Relaxed structures: NbNi2

One point defect at a time was put into NbNi2: Ni vacancy (site 1 of 2); Nb-on-Ni antisite (site 1 of 2); Ni vacancy (site 2 of 2). The perfect cell has 36 atoms. Its lattice was held, and the atoms relaxed.

A neutral Ni vacancy (site 1 of 2) in NbNi2 (P63/mmc), 36-atom cell, relaxed in r2SCAN:
{"group": "P-31m", "cell": {"a": 8.248, "c": 7.751}, "sites": [["Nb", "6k", 0, 0.3321, 0.455], ["Nb", "6k", 0, 0.3381, 0.0637], ["Ni", "1b", 0, 0, 0.5], ["Ni", "2c", "1/3", "2/3", 0], ["Ni", "2d", "1/3", "2/3", 0.5], ["Ni", "6k", 0, 0.1641, 0.7677], ["Ni", "12l", 0.1655, 0.4958, 0.7512]]}

A neutral Ni vacancy (site 1 of 2) in NbNi2 (P63/mmc), 36-atom cell, relaxed in PBEsol:
{"group": "P-31m", "cell": {"a": 8.212, "c": 7.711}, "sites": [["Nb", "6k", 0, 0.3323, 0.4532], ["Nb", "6k", 0, 0.3378, 0.0627], ["Ni", "1b", 0, 0, 0.5], ["Ni", "2c", "1/3", "2/3", 0], ["Ni", "2d", "1/3", "2/3", 0.5], ["Ni", "6k", 0, 0.1642, 0.7667], ["Ni", "12l", 0.1653, 0.4956, 0.7511]]}

A neutral Nb-on-Ni antisite (site 1 of 2) in NbNi2 (P63/mmc), 36-atom cell, relaxed in r2SCAN:
{"group": "P-31m", "cell": {"a": 8.248, "c": 7.751}, "sites": [["Nb", "1a", 0, 0, 0], ["Nb", "6k", 0, 0.3333, 0.432], ["Nb", "6k", 0, 0.3436, 0.0492], ["Ni", "1b", 0, 0, 0.5], ["Ni", "2c", "1/3", "2/3", 0], ["Ni", "2d", "1/3", "2/3", 0.5], ["Ni", "6k", 0, 0.1727, 0.7408], ["Ni", "12l", 0.1651, 0.4997, 0.7467]]}

A neutral Nb-on-Ni antisite (site 1 of 2) in NbNi2 (P63/mmc), 36-atom cell, relaxed in PBEsol:
{"group": "P-31m", "cell": {"a": 8.212, "c": 7.711}, "sites": [["Nb", "1a", 0, 0, 0], ["Nb", "6k", 0, 0.3335, 0.4332], ["Nb", "6k", 0, 0.3433, 0.0503], ["Ni", "1b", 0, 0, 0.5], ["Ni", "2c", "1/3", "2/3", 0], ["Ni", "2d", "1/3", "2/3", 0.5], ["Ni", "6k", 0, 0.1727, 0.7411], ["Ni", "12l", 0.1649, 0.4995, 0.7472]]}

A neutral Ni vacancy (site 2 of 2) in NbNi2 (P63/mmc), 36-atom cell, relaxed in r2SCAN:
{"group": "Amm2", "cell": {"a": 7.751, "b": 14.286, "c": 8.248}, "sites": [["Nb", "4c", 0.1936, 0, 0.6688], ["Nb", "4c", 0.3049, 0, 0.0028], ["Nb", "8f", 0.1946, 0.1661, 0.1664], ["Nb", "8f", 0.3036, 0.169, 0.4981], ["Ni", "2a", 0, 0, 0.1703], ["Ni", "4c", 0.2585, 0, 0.3498], ["Ni", "4d", 0, 0.0825, 0.9209], ["Ni", "4d", 0, 0.0845, 0.4186], ["Ni", "4d", 0, 0.167, 0.6658], ["Ni", "4d", 0, 0.2498, 0.418], ["Ni", "4e", 0.5, 0.0812, 0.7292], ["Ni", "4e", 0.5, 0.0836, 0.2527], ["Ni", "4e", 0.5, 0.1643, 0.9995], ["Ni", "4e", 0.5, 0.2495, 0.247], ["Ni", "8f", 0.2515, 0.1646, 0.8309]]}

A neutral Ni vacancy (site 2 of 2) in NbNi2 (P63/mmc), 36-atom cell, relaxed in PBEsol:
{"group": "Amm2", "cell": {"a": 7.711, "b": 14.224, "c": 8.212}, "sites": [["Nb", "4c", 0.1949, 0, 0.6641], ["Nb", "4c", 0.3076, 0, 0.9979], ["Nb", "8f", 0.1963, 0.1694, 0.1684], ["Nb", "8f", 0.3057, 0.1658, 0.4999], ["Ni", "2b", 0.5, 0, 0.496], ["Ni", "4c", 0.241, 0, 0.316], ["Ni", "4d", 0, 0.0811, 0.939], ["Ni", "4d", 0, 0.0838, 0.4135], ["Ni", "4d", 0, 0.1637, 0.6673], ["Ni", "4d", 0, 0.2495, 0.4205], ["Ni", "4e", 0.5, 0.0824, 0.7455], ["Ni", "4e", 0.5, 0.0845, 0.2476], ["Ni", "4e", 0.5, 0.1671, 0.0011], ["Ni", "4e", 0.5, 0.2497, 0.2486], ["Ni", "8f", 0.2484, 0.1644, 0.836]]}
